Relaxed structures: Gd4Nb4PO15

A second P atom was put on O sites at different distances from the first, in P-doped GdNbO4. All runs used one cell of 24 atoms, in which the atoms and the lattice relaxed.

Gd4Nb4PO15 (P1), spin-polarized, relaxed in PBEsol:
24
Lattice="0.3093 -5.5577 3.7035 -0.0061 5.736 3.9785 -7.1735 0.2011 0.0395" pbc="T T T"
O -2.324 -0.36 0.79
O -6.416 -0.016 1.042
O -5.958 2.48 1.685
P -5.057 -2.555 2.631
O -4.356 0.414 2.615
O -1.206 3.443 2.644
Gd -2.55 -1.312 2.831
Nb -6.342 -0.542 2.912
O -0.871 0.564 3.04
Gd -6.184 4.371 3.053
O -0.492 -2.051 3.247
O -3.999 3.42 3.332
O -2.786 -3.171 4.391
Nb -4.324 -4.19 4.566
Gd -0.585 -3.947 4.63
O -6.429 2.648 4.638
O -5.971 -0.004 4.698
Gd -4.178 1.511 4.684
O -2.515 -0.167 4.935
Nb -0.769 1.37 4.855
O -2.145 2.529 5.232
O -0.52 0.602 6.542
Nb -2.299 -0.946 6.748
O -4.165 0.46 6.916

Gd2Nb2PO7 (P1), close pair, spin-polarized, relaxed in PBEsol:
24
Lattice="0.1627 -5.7686 3.8178 -0.0071 5.7379 3.7779 -7.4621 0.0943 0.1839" pbc="T T T"
O -2.27 -0.543 0.782
O -6.691 0 1.228
O -4.233 0.423 2.541
O -1.24 3.354 2.549
P -5.291 -2.711 2.796
Gd -2.798 -1.461 2.81
Nb -6.903 -0.915 2.911
O -1.037 0.472 3.01
O -4.116 3.308 3.287
O -0.769 -2.137 3.44
O -3.069 -3.404 4.49
O -6.181 -0.251 4.566
Gd -4.394 1.266 4.629
Nb -4.63 -4.382 4.795
Gd -0.793 -4.156 4.77
Nb -1.068 1.091 4.843
O -2.772 -0.426 4.963
P -6.724 2.804 5.016
O -2.401 2.283 5.23
O -6.042 -3.29 5.502
O -0.581 0.31 6.443
Gd -6.264 -1.281 6.67
Nb -2.557 -1.342 6.729
O -4.528 0.213 6.988

Gd2Nb2PO7 (P1), middle pair, spin-polarized, relaxed in PBEsol:
24
Lattice="0.0107 -5.7366 3.7793 0.1546 5.7681 3.8196 -7.4562 -0.1111 0.1846" pbc="T T T"
O -2.41 -0.407 0.598
Nb -5.072 0.916 0.966
O -6.663 -0.568 1.246
O -6.401 2.04 1.679
O -1.244 3.419 2.545
O -4.356 0.251 2.627
Gd -2.559 -1.256 2.685
O -0.94 0.439 3.017
Gd -6.427 4.06 3.01
P -4.885 -2.801 3.076
Nb -6.69 -1.18 3.083
O -0.562 -2.267 3.285
O -4.212 3.296 3.562
Gd -0.964 -4.259 4.645
P -3.46 -3.013 4.636
O -6.706 2.317 4.605
O -6.208 -0.403 4.687
Gd -4.433 1.286 4.73
Nb -0.729 1.352 4.787
O -2.685 -0.201 5.045
O -2.122 2.475 5.162
O -0.283 0.59 6.437
Nb -2.796 -1.343 6.633
O -4.695 0.037 6.876

Gd2Nb2PO7 (P1), far pair, spin-polarized, relaxed in PBEsol:
24
Lattice="0.1576 -5.7992 3.7495 0.0264 5.8931 3.8781 -7.288 0.0841 0.1579" pbc="T T T"
O -2.183 -0.491 0.805
O -6.532 -0.049 1.157
O -6.103 2.385 1.809
P -5.707 -2.813 2.466
O -3.955 0.671 2.482
O -1.196 3.566 2.661
Gd -3.024 -1.442 2.842
Nb -6.975 -0.797 2.888
O -0.953 0.716 3.039
Gd -6.225 4.323 3.33
O -1 -2.018 3.436
O -4.008 3.503 3.428
O -3.132 -3.285 4.305
P -5.396 -0.987 4.49
Gd -4.173 1.477 4.646
Nb -4.577 -4.411 4.688
Gd -0.801 -4.01 4.687
O -6.411 2.303 4.815
Nb -0.922 1.314 4.896
O -2.478 -0.138 4.998
O -2.224 2.542 5.281
O -0.447 0.561 6.496
Nb -2.476 -1.092 6.785
O -4.35 0.311 6.995
